Relaxed structures: ZrNi2

Hydrostatic pressure was applied to ZrNi2. The atoms and the lattice relaxed at each pressure.

ZrNi2 (Fd-3m), at 1.5 GPa, relaxed in PBEsol (Quantum ESPRESSO):
{"group": "Fd-3m", "origin": 2, "cell": {"a": 6.857}, "sites": [["Ni", "16c", 0, 0, 0], ["Zr", "8b", 0.125, 0.125, 0.625]]}

ZrNi2 (Fd-3m), at 3 GPa, relaxed in PBEsol (Quantum ESPRESSO):
{"group": "Fd-3m", "origin": 2, "cell": {"a": 6.834}, "sites": [["Ni", "16c", 0, 0, 0], ["Zr", "8b", 0.125, 0.125, 0.625]]}

ZrNi2 (Fd-3m), at 6 GPa, relaxed in PBEsol (Quantum ESPRESSO):
{"group": "Fd-3m", "origin": 2, "cell": {"a": 6.802}, "sites": [["Ni", "16c", 0, 0, 0], ["Zr", "8b", 0.125, 0.125, 0.625]]}
